Monoclinic Sn5Se3Te2 from first principles

Sn5Se3Te2 was derived from Pb5Se3Te2 (C2/m; itself made from PbSe by substitution) by replacing Pb by Sn.

The geometry is from r2SCAN (our DFT code, 500 eV cutoff) under symmetry constraints. Values from PBEsol (our DFT code) and the machine-learned potential PET-OMAD-S follow a separate relaxation.

Computing times, on virtual CPUs of a shared Intel Xeon server
Method | k-points | One run
r2SCAN (our DFT code) | 7×7×7 | 3.1 min on 6 CPUs
r2SCAN (GPAW) | 7×7×7 | not given
PBEsol (our DFT code) | 7×7×7 | 3.8 min on 2 CPUs
r2SCAN+rVV10 (our DFT code) | 7×7×7 | 1.9 min on 4 CPUs
HSE06 (our DFT code) | 4×4×4 | 3.6 min on 4 CPUs
HISS+SOC (our DFT code) | 4×4×4 | 10 min on 16 CPUs
PET-OMAD-S | n/a | under 1 s on 1 CPU
One run is the wall time to compute the 10-atom cell from scratch, at fixed geometry with those k-points, plus any analysis of its bands, orbitals and charges, which differs between methods.

The crystal is monoclinic (C2/m). Its primitive cell in extended XYZ format, in Å:
10
Lattice="0 -4.3561 0 -7.1859 2.1781 0.0192 -1.9351 2.1781 -9.3362" pbc="T T T"
Se -6.499 0 -3.836
Se -2.622 0 -5.481
Se 0 0 0
Te -5.894 2.178 -7.506
Te -3.227 -2.178 -1.811
Sn -5.372 0 -0.928
Sn -1.217 0 -2.891
Sn -4.561 2.178 -4.658
Sn -7.904 0 -6.426
Sn -3.749 0 -8.389

Property | Method and value
Formation energy (eV/atom) | r2SCAN gives −0.340, PBEsol gives −0.377, PET-OMAD-S gives −0.378
Volume per atom (Å³) | r2SCAN gives 29.24, PBEsol gives 28.15, PET-OMAD-S gives 28.14
Bulk modulus (GPa) | PBEsol gives 51, PET-OMAD-S gives 48
Shear modulus (GPa) | PBEsol gives 29, PET-OMAD-S gives 21
Debye temperature from elasticity (K) | PBEsol gives 232, PET-OMAD-S gives 198
Highest TO phonon at Γ (cm⁻¹) | PBEsol gives 130, PET-OMAD-S gives 127

It has no band gap in r2SCAN.

The polar vibrations of monochalcogenides of Ge, Sn or Pb are sensitive to the pseudopotential, the basis and, with a narrow gap or none, the k-mesh. Under one functional, two programs can differ on them by tens of cm⁻¹, and even on whether the cell is stable, so a difference between methods needn't come from the functional. At 0 K, PBEsol finds no imaginary vibration at the zone centre.